Orthorhombic Ba4CoTaO8 from first principles

The starting structure is that of Sr4CoNbO8 (Cmmm), with Nb replaced by Ta, and Sr replaced by Ba.

VASP relaxed the atoms and the lattice in PBE+U, with PBE PAW potentials (O, Co, Ba_sv_GW, Ta_pv), a 520 eV cutoff, Gaussian smearing of 0.05 eV, U = 3.32 eV on Co d and 4×3×3 k-points along the computed cell's own vectors. r2SCAN was run once at that geometry, with no U, from the same starting spins. The spins are collinear and spin–orbit coupling is left out, so no moment has an orbital part. An atom's moment is the part within a sphere round it, so the atoms' moments needn't add up to the cell's. In a test, such moments on V to Ni lay typically 0.2 to 0.4 μB from measured ordered moments. In a test, a search of spin orders like the one below ended with antiparallel spins for three in four known antiferromagnets, and with parallel ones for seven in eight ferromagnets.

Computing times, on virtual CPUs of a shared server
Method | k-points | Work | Runs | Total CPU time
PBE+U (VASP) | 4×3×3 | 1 cell of 28 atoms, relaxed | 15 | 12 h
r2SCAN (VASP) | 4×3×3 | 1 cell of 28 atoms, fixed geometry | 1 | 1.7 h
A total includes any relaxation, mostly from another method's geometry, and further runs for band edges, spin states, other properties or references, whose cells and meshes can differ.

The PBE+U formation energy is against the pure elements, each relaxed by the same method but with no U on Co. It includes the fitted corrections of Wang et al. (2021) that the Materials Project uses: −0.687 eV for each O and −1.638 eV for each Co. In a test on known compounds, such values lay typically 0.05 eV per atom from measured enthalpies, and over 0.18 in one case of ten. It doesn't show whether the crystal is stable against other compounds.

Net spin moment of the 28-atom cell: PBE+U gives 0.00 μB, r2SCAN gives 0.00 μB
Formation energy: PBE+U gives −2.953 eV/atom
Volume: PBE+U gives 16.15 Å³ per atom

In PBE+U the state given has antiparallel spins that cancel, and a gap at the computed k-points. Its spins started with sizes of 4 μB on Co. The cell was doubled to hold this order. The crystal was first relaxed from a start with parallel spins, and two other patterns of signs were then tried at that geometry. The lower lay 1 meV per atom of Co below the first state, so it was relaxed in its turn and is the one given. The first had parallel spins, with a net moment of 8.00 μB for this cell. So small a difference leaves the true order open. The same was done from low starting moments on Co, which ended 32 meV per atom higher, with no moment on Co. The relaxation kept the symmetry of the atoms and their starting spins. Any distortions of under 0.02 Å were then averaged out.

The crystal is orthorhombic (Cmmm). Its 28-atom cell in JSON:
{"lattice_angstrom": [[-2.9344, 6.5824, 0.0], [-5.8689, 0.0, -5.8529], [-5.8689, 0.0, 5.8529]], "species": ["O", "O", "O", "O", "O", "O", "O", "O", "O", "O", "O", "O", "O", "O", "O", "O", "Co", "Co", "Ba", "Ba", "Ba", "Ba", "Ba", "Ba", "Ba", "Ba", "Ta", "Ta"], "fractional": [[0.2932, 0.9267, 0.9267], [0.3096, 0.4226, 0.9226], [0.6904, 0.5774, 0.0774], [0.7068, 0.5733, 0.5733], [0.0, 0.2589, 0.0008], [0.0, 0.7411, 0.9992], [0.0, 0.4992, 0.2411], [0.0, 0.5008, 0.7589], [0.2932, 0.4267, 0.4267], [0.3096, 0.9226, 0.4226], [0.6904, 0.0774, 0.5774], [0.7068, 0.0733, 0.0733], [0.0, 0.7589, 0.5008], [0.0, 0.2411, 0.4992], [0.0, 0.9992, 0.7411], [0.0, 0.0008, 0.2589], [0.0, 0.0, 0.0], [0.0, 0.5, 0.5], [0.7126, 0.8219, 0.8219], [0.7164, 0.3209, 0.8209], [0.2836, 0.6791, 0.1791], [0.2874, 0.6781, 0.6781], [0.7126, 0.3219, 0.3219], [0.7164, 0.8209, 0.3209], [0.2836, 0.1791, 0.6791], [0.2874, 0.1781, 0.1781], [0.0, 0.5, 0.0], [0.0, 0.0, 0.5]]}

Spin moments in μB, in the same order of atoms:
PBE+U: 0.23 0.00 0.00 −0.23 0.07 0.07 −0.07 −0.07 −0.23 0.00 0.00 0.23 −0.07 −0.07 0.07 0.07 3.06 −3.06 0.00 0.00 0.00 0.00 0.00 0.00 0.00 0.00 0.00 0.00
r2SCAN: 0.26 0.00 0.00 −0.26 0.07 0.07 −0.07 −0.07 −0.26 0.00 0.00 0.26 −0.07 −0.07 0.07 0.07 3.02 −3.02 0.00 0.00 0.00 0.00 0.00 0.00 0.00 0.00 0.00 0.00